Tetragonal Ni2PdCuIn8 from first principles

Ni2PdCuIn8 was built from Ni2AgCuIn8 (P422; itself made from AgIn2 by substitution) by replacing Ag by Pd.

How was it computed?
r2SCAN: meta-GGA DFT (our DFT code), gave the structure
HSE06: hybrid DFT (our DFT code), relaxed for itself
PBEsol: plane-wave DFT (our DFT code), relaxed for itself

Computing times, on virtual CPUs of a shared AMD EPYC server
Method | k-points | One run
r2SCAN (our DFT code) | 5×5×6 | 94 s on 1 CPU
PBEsol (our DFT code) | 5×5×6 | 68 s on 1 CPU
r2SCAN+rVV10 (our DFT code) | 5×5×6 | 62 s on 1 CPU
HSE06 (our DFT code) | 5×5×6 | 91 s on 8 CPUs
HSE12+SOC (our DFT code) | 5×5×6 | 8.2 min on 16 CPUs
One run is the wall time to compute the 12-atom cell from scratch, at fixed geometry with those k-points, plus any analysis of its bands, orbitals and charges, which differs between methods.

r2SCAN: This metal's shear constants change too much with the k-mesh or smearing to give. The properties listed below are for a state with no moment on Ni. HSE06 tends to make a metal's bands too wide and its moments too large, so a GGA is often nearer to measurement. The density of states is a broadened average over interpolated bands, and can be 20% or more from the value at the Fermi level itself.

Where are the atoms?
data_Ni2PdCuIn8
_symmetry_space_group_name_H-M 'P422'
_symmetry_Int_Tables_number 89
_cell_length_a 6.535
_cell_length_b 6.535
_cell_length_c 5.378
_cell_angle_alpha 90
_cell_angle_beta 90
_cell_angle_gamma 90
loop_
_atom_site_label
_atom_site_fract_x
_atom_site_fract_y
_atom_site_fract_z
Ni1 0.5 0.5 0.5
Ni2 0.5 0.5 0
Cu1 0 0 0.5
Pd1 0 0 0
In1 0.1744 0.3417 0.2506

What does the calculation predict?
Property | Method and value
Formation energy (eV/atom) | r2SCAN gives −0.186, HSE06 gives −0.237, PBEsol gives −0.188
Volume per atom (Å³) | r2SCAN gives 19.14, HSE06 gives 19.43, PBEsol gives 18.75
Bulk modulus (GPa) | r2SCAN gives 85, PBEsol gives 90
Density of states within 0.4 eV of E_F (states/eV per atom) | r2SCAN gives 0.44, HSE06 gives 0.35, PBEsol gives 0.45
Shear modulus (GPa) | PBEsol gives 25

It has no band gap in r2SCAN, and the states at the Fermi level are mainly In p and Ni d. It has none in HSE06 or HSE12+SOC either. Local-orbital vdW-DF2 in the program SIESTA disagrees on the volume per atom, giving 23.05 Å³.

What is known of its stability?
At 0 K, PBEsol finds no imaginary vibration at the zone centre.